Relaxed structures: Hg2Zn2STe3

In Hg2Zn2STe3, every Hg atom was replaced by Mg, Cd or Pb. Each began in the structure of Hg2Zn2STe3, and the atoms and the lattice relaxed within its symmetry.

Cd2Zn2STe3 (Pm), relaxed in PBEsol (VASP):
{"group": "Pm", "cell": {"a": 7.434, "b": 4.306, "c": 7.558, "beta": 108.96}, "sites": [["Cd", "1a", 0.0021, 0, 0.0058], ["Cd", "1b", 0.5135, 0.5, 0.0331], ["S", "1b", 0.6302, 0.5, 0.3916], ["Te", "1a", 0.1295, 0, 0.389], ["Te", "1a", 0.6153, 0, 0.855], ["Te", "1b", 0.1227, 0.5, 0.8525], ["Zn", "1a", 0.5154, 0, 0.4867], ["Zn", "1b", 0.9713, 0.5, 0.4863]]}

Cd2Zn2STe3 (Pm), held on the lattice of Hg2Zn2STe3, relaxed in PBEsol (VASP):
{"group": "Pm", "cell": {"a": 7.469, "b": 4.322, "c": 7.559, "beta": 109.05}, "sites": [["Cd", "1a", 0.002, 0, 0.0053], ["Cd", "1b", 0.5129, 0.5, 0.0321], ["S", "1b", 0.6305, 0.5, 0.3915], ["Te", "1a", 0.1296, 0, 0.3894], ["Te", "1a", 0.616, 0, 0.8557], ["Te", "1b", 0.1226, 0.5, 0.8531], ["Zn", "1a", 0.5152, 0, 0.4869], ["Zn", "1b", 0.9713, 0.5, 0.486]]}
